CoNiCu2 (R-3m)

The starting structure is that of Ni (Fm-3m), with 1/2 of the Ni replaced by Cu and 1/4 of the Ni replaced by Co in one ordered arrangement.

How was it computed?
PBEsol: plane-wave DFT (VASP), gave the structure
MACE-MPA-0: machine-learned potential, relaxed for itself

Computing times, on virtual CPUs of a shared server
Method | k-points | One run
PBEsol (VASP) | 16×16×16 | 4 min on 6 CPUs
LAK (VASP) | 16×16×16 | 22 min on 16 CPUs
MACE-MPA-0 | n/a | under 1 s on 1 CPU
One run is the wall time to compute the 4-atom cell from scratch, at fixed geometry with those k-points, plus any analysis of its bands, orbitals and charges, which differs between methods.

The plasma energy is the unscreened one, from the bands' slopes on the Fermi surface, which was sampled on a fine grid of its own, and not on the k-mesh. It is not the plasmon's energy, which is shifted by transitions between bands. Among metals that have been measured, Drude fits to optical data mostly come within 10% of such values for simple and noble metals. They are up to about 40% lower for transition metals and their compounds, and lower still for strongly correlated ones. The mean over directions is a root mean square. Bulk CoNiCu2 was computed with parallel spins. At its relaxed geometry under PBEsol, one antiparallel start ends about 155 meV per magnetic atom higher, and no other order was tried.

Where are the atoms?
The crystal is trigonal (R-3m). Its primitive cell in JSON:
{"lattice_angstrom": [[1.2343, 2.1378, 0.0], [-1.2343, 2.1378, 0.0], [0.0, -1.4252, 8.2049]], "species": ["Co", "Ni", "Cu", "Cu"], "fractional": [[0.0, 0.0, 0.0], [0.5, 0.5, 0.5], [0.7505, 0.7505, 0.2516], [0.2495, 0.2495, 0.7484]]}

What does the calculation predict?
Property | PBEsol | MACE-MPA-0
Formation energy (eV/atom) | 0.080 | 0.073
Spin moment per atom (μB) | 0.43 | n/a
Volume per atom (Å³) | 10.83 | 11.36
Drude plasma energy (mean over directions), in eV | 5.76 | n/a

It has no band gap in PBEsol, and the states at the Fermi level are mainly Co d and Ni d. LAK in the program VASP disagrees on the spin moment per atom, giving 0.63 μB.

What is known of its stability?
At 0 K, MACE-MPA-0 finds no imaginary vibration in a supercell of 64 atoms. In PBEsol it is unstable against its elements.